Relaxed structures: PrAgSb2

Films of PrAgSb2 with (101) faces were cut to different thicknesses. Each has the bulk's composition, and bare surfaces. The in-plane lattice was held at the bulk's, and all atoms relaxed.

The (101) surface of PrAgSb2 (P4/nmm), 4.0 Å film, spin-polarized, relaxed in PBEsol:
8
Lattice="11.2303 0 0 0 4.3298 0 0 0 16.4274" pbc="T T F"
Sb 8.975 0 6.358
Sb 4.49 0 7.263
Ag 10.387 2.165 7.376
Pr 7.133 2.165 7.772
Pr 1.594 0 8.656
Ag 9.569 0 9.051
Sb 4.236 2.165 9.164
Sb 10.982 2.165 10.069

The (101) surface of PrAgSb2 (P4/nmm), 8.0 Å film, spin-polarized, relaxed in PBEsol:
16
Lattice="11.2303 0 0 0 4.3298 0 0 0 20.4224" pbc="T T F"
Sb 9.178 0 6.48
Sb 4.574 0 7.19
Ag 10.349 2.165 7.57
Pr 7.11 2.165 8.008
Pr 1.542 0 8.344
Sb 3.999 2.165 9.069
Ag 9.544 0 9.323
Sb 0.163 2.165 10.136
Sb 6.894 0 10.287
Ag 8.743 2.165 11.099
Sb 3.058 0 11.353
Pr 5.515 2.165 12.078
Pr 11.178 0 12.415
Ag 7.938 0 12.852
Sb 2.483 2.165 13.232
Sb 9.109 2.165 13.942
